Relaxed structures: Ca

The crystal structure of Ca was changed from fcc to Cmcm, bcc or hcp. The composition was held, and the atoms and the lattice relaxed within each structure's symmetry.

Ca (P63/mmc), started as Cmcm, relaxed in LDA (SIESTA):
{"group": "P6_3/mmc", "cell": {"a": 3.779, "c": 6.089}, "sites": [["Ca", "2c", "1/3", "2/3", 0.25]]}

Ca (Im-3m), unstable to distortion according to a learned potential, relaxed in LDA (SIESTA):
{"group": "Im-3m", "cell": {"a": 4.197}, "sites": [["Ca", "2a", 0, 0, 0]]}
